Relaxed structures: PtNi2Ga

One point defect at a time was put into PtNi2Ga: Ni vacancy (site 1 of 2); Pt-on-Ni antisite (site 2 of 2); Ga-on-Pt antisite. The perfect cell has 32 atoms. Its lattice was held, and the atoms relaxed.

PtNi2Ga (I-4m2), relaxed in r2SCAN+rVV10:
{"group": "I-4m2", "cell": {"a": 3.737, "c": 7.065}, "sites": [["Ga", "2d", 0, 0.5, 0.75], ["Ni", "2a", 0, 0, 0], ["Ni", "2c", 0, 0.5, 0.25], ["Pt", "2b", 0, 0, 0.5]]}

A neutral Ni vacancy (site 1 of 2) in PtNi2Ga (I-4m2), 32-atom cell, relaxed in r2SCAN:
{"group": "I-4m2", "cell": {"a": 7.503, "c": 14.164}, "sites": [["Ga", "8i", 0, 0.2471, 0.8775], ["Ga", "8i", 0, 0.2499, 0.3744], ["Ni", "2b", 0, 0, 0.5], ["Ni", "4f", 0, 0.5, 0.0005], ["Ni", "8h", 0.2498, 0.2502, 0.75], ["Ni", "8i", 0, 0.2498, 0.6252], ["Ni", "8i", 0, 0.2502, 0.124], ["Pt", "2c", 0, 0.5, 0.25], ["Pt", "2d", 0, 0.5, 0.75], ["Pt", "4e", 0, 0, 0.2478], ["Pt", "8g", 0.2492, 0.2492, 0]]}

A neutral Ni vacancy (site 1 of 2) in PtNi2Ga (I-4m2), 32-atom cell, relaxed in PBEsol:
{"group": "I-4m2", "cell": {"a": 7.462, "c": 14.175}, "sites": [["Ga", "8i", 0, 0.2462, 0.3773], ["Ga", "8i", 0, 0.25, 0.8746], ["Ni", "2a", 0, 0, 0], ["Ni", "4f", 0, 0.5, 0.5005], ["Ni", "8h", 0.2497, 0.2503, 0.25], ["Ni", "8i", 0, 0.25, 0.6244], ["Ni", "8i", 0, 0.2505, 0.1251], ["Pt", "2c", 0, 0.5, 0.25], ["Pt", "2d", 0, 0.5, 0.75], ["Pt", "4e", 0, 0, 0.2514], ["Pt", "8g", 0.2488, 0.2488, 0.5]]}

A neutral Ni vacancy (site 1 of 2) in PtNi2Ga (I-4m2), 32-atom cell, relaxed in r2SCAN+rVV10:
{"group": "I-4m2", "cell": {"a": 7.473, "c": 14.13}, "sites": [["Ga", "8i", 0, 0.2468, 0.8774], ["Ga", "8i", 0, 0.25, 0.3745], ["Ni", "2b", 0, 0, 0.5], ["Ni", "4f", 0, 0.5, 0.0005], ["Ni", "8h", 0.2498, 0.2502, 0.75], ["Ni", "8i", 0, 0.2499, 0.124], ["Ni", "8i", 0, 0.25, 0.6251], ["Pt", "2c", 0, 0.5, 0.25], ["Pt", "2d", 0, 0.5, 0.75], ["Pt", "4e", 0, 0, 0.2482], ["Pt", "8g", 0.249, 0.249, 0]]}

A neutral Pt-on-Ni antisite (site 2 of 2) in PtNi2Ga (I-4m2), 32-atom cell, relaxed in r2SCAN:
{"group": "I-4m2", "cell": {"a": 7.503, "c": 14.164}, "sites": [["Ga", "2c", 0, 0.5, 0.25], ["Ga", "2d", 0, 0.5, 0.75], ["Ga", "4e", 0, 0, 0.251], ["Ga", "8g", 0.2484, 0.2484, 0.5], ["Ni", "2b", 0, 0, 0.5], ["Ni", "4f", 0, 0.5, 0.0008], ["Ni", "8h", 0.2466, 0.2534, 0.75], ["Ni", "8i", 0, 0.2475, 0.3753], ["Ni", "8i", 0, 0.2516, 0.8718], ["Pt", "2a", 0, 0, 0], ["Pt", "8i", 0, 0.2504, 0.6239], ["Pt", "8i", 0, 0.257, 0.1302]]}

A neutral Pt-on-Ni antisite (site 2 of 2) in PtNi2Ga (I-4m2), 32-atom cell, relaxed in PBEsol:
{"group": "I-4m2", "cell": {"a": 7.462, "c": 14.175}, "sites": [["Ga", "2c", 0, 0.5, 0.25], ["Ga", "2d", 0, 0.5, 0.75], ["Ga", "4e", 0, 0, 0.2507], ["Ga", "8g", 0.2478, 0.2478, 0.5], ["Ni", "2b", 0, 0, 0.5], ["Ni", "4f", 0, 0.5, 0.0005], ["Ni", "8h", 0.2472, 0.2528, 0.75], ["Ni", "8i", 0, 0.2475, 0.375], ["Ni", "8i", 0, 0.2513, 0.8721], ["Pt", "2a", 0, 0, 0], ["Pt", "8i", 0, 0.2505, 0.6243], ["Pt", "8i", 0, 0.2568, 0.1296]]}

A neutral Pt-on-Ni antisite (site 2 of 2) in PtNi2Ga (I-4m2), 32-atom cell, relaxed in r2SCAN+rVV10:
{"group": "I-4m2", "cell": {"a": 7.473, "c": 14.13}, "sites": [["Ga", "2c", 0, 0.5, 0.25], ["Ga", "2d", 0, 0.5, 0.75], ["Ga", "4e", 0, 0, 0.251], ["Ga", "8g", 0.2483, 0.2483, 0.5], ["Ni", "2b", 0, 0, 0.5], ["Ni", "4f", 0, 0.5, 0.0007], ["Ni", "8h", 0.2468, 0.2532, 0.75], ["Ni", "8i", 0, 0.2475, 0.3752], ["Ni", "8i", 0, 0.2516, 0.8718], ["Pt", "2a", 0, 0, 0], ["Pt", "8i", 0, 0.2504, 0.624], ["Pt", "8i", 0, 0.257, 0.1301]]}

A neutral Ga-on-Pt antisite in PtNi2Ga (I-4m2), 32-atom cell, relaxed in r2SCAN:
{"group": "I-4m2", "cell": {"a": 7.503, "c": 14.164}, "sites": [["Ga", "2a", 0, 0, 0], ["Ga", "8i", 0, 0.2503, 0.6247], ["Ga", "8i", 0, 0.2609, 0.1275], ["Ni", "2c", 0, 0.5, 0.25], ["Ni", "2d", 0, 0.5, 0.75], ["Ni", "4e", 0, 0, 0.2531], ["Ni", "8g", 0.2442, 0.2442, 0], ["Ni", "8i", 0, 0.2264, 0.8774], ["Ni", "8i", 0, 0.2509, 0.3763], ["Pt", "2b", 0, 0, 0.5], ["Pt", "4f", 0, 0.5, 0.5056], ["Pt", "8h", 0.2472, 0.2528, 0.75]]}

A neutral Ga-on-Pt antisite in PtNi2Ga (I-4m2), 32-atom cell, relaxed in PBEsol:
{"group": "I-4m2", "cell": {"a": 7.462, "c": 14.175}, "sites": [["Ga", "2a", 0, 0, 0], ["Ga", "8i", 0, 0.2505, 0.6247], ["Ga", "8i", 0, 0.2607, 0.1275], ["Ni", "2c", 0, 0.5, 0.25], ["Ni", "2d", 0, 0.5, 0.75], ["Ni", "4e", 0, 0, 0.2529], ["Ni", "8g", 0.2446, 0.2446, 0], ["Ni", "8i", 0, 0.2281, 0.8771], ["Ni", "8i", 0, 0.2507, 0.3762], ["Pt", "2b", 0, 0, 0.5], ["Pt", "4f", 0, 0.5, 0.5052], ["Pt", "8h", 0.2475, 0.2525, 0.75]]}

A neutral Ga-on-Pt antisite in PtNi2Ga (I-4m2), 32-atom cell, relaxed in r2SCAN+rVV10:
{"group": "I-4m2", "cell": {"a": 7.473, "c": 14.13}, "sites": [["Ga", "2a", 0, 0, 0], ["Ga", "8i", 0, 0.2503, 0.6247], ["Ga", "8i", 0, 0.2604, 0.1274], ["Ni", "2c", 0, 0.5, 0.25], ["Ni", "2d", 0, 0.5, 0.75], ["Ni", "4e", 0, 0, 0.253], ["Ni", "8g", 0.2443, 0.2443, 0], ["Ni", "8i", 0, 0.2271, 0.8773], ["Ni", "8i", 0, 0.2509, 0.3762], ["Pt", "2b", 0, 0, 0.5], ["Pt", "4f", 0, 0.5, 0.5054], ["Pt", "8h", 0.2473, 0.2527, 0.75]]}
